ScSbGa4Al2N8 (I-4m2)

ScSbGa4Al2N8 was derived from InGa2AlN4 (P-42m; itself made from Ga3AlN4 by substitution) by replacing 50% of the In by Sc in an ordered pattern, then replacing In by Sb.

We optimised the atoms and lattice with plane-wave PBE in VASP, keeping the symmetry. For comparison we relaxed it with the machine-learned potential PET-OMAD-S.

Computing times, on virtual CPUs of a shared server
Method | k-points | One run
PBE (VASP) | 7×7×7 | 3 min on 4 CPUs
PET-OMAD-S | n/a | under 1 s on 1 CPU
One run is the wall time to compute the 16-atom cell from scratch, at fixed geometry with those k-points, plus any analysis of its bands, orbitals and charges, which differs between methods.

A machine-learned potential finds that this structure, once disturbed, distorts and gains at least 11 meV per atom. The density of states is a broadened average over interpolated bands, and can be 20% or more from the value at the Fermi level itself.

Formation energy (eV/atom): PBE gives −0.525, PET-OMAD-S gives −0.663
Volume per atom (Å³): PBE gives 12.69, PET-OMAD-S gives 12.29
Density of states within 0.4 eV of E_F (states/eV per atom): PBE gives 0.15

It has no band gap in PBE.

At 0 K, PET-OMAD-S finds it unstable, with imaginary vibration at the zone centre (down to 51i cm⁻¹).

The crystal is tetragonal (I-4m2). Its primitive cell in fractional coordinates:
a, b, c = 6.584, 6.584, 6.584 Å; α, β, γ = 60.4°, 90.7°, 60.4°
N 0.3692 0.7779 0.5914
N 0.874 0.7632 0.1108
N 0.3692 0.2221 0.1471
N 0.874 0.2368 0.6372
N 0.8628 0.7632 0.626
N 0.3529 0.7779 0.1308
N 0.3892 0.2368 0.626
N 0.9086 0.2221 0.1308
Al 0.9969 0 0.9969
Al 0.5031 0 0.5031
Ga 0.9995 0.5011 0.9995
Ga 0.5005 0.4989 0.5005
Ga 0.5005 0 0.9995
Ga 0.9995 0 0.5005
Sc 0 0.5 0.5
Sb 0.5 0.5 0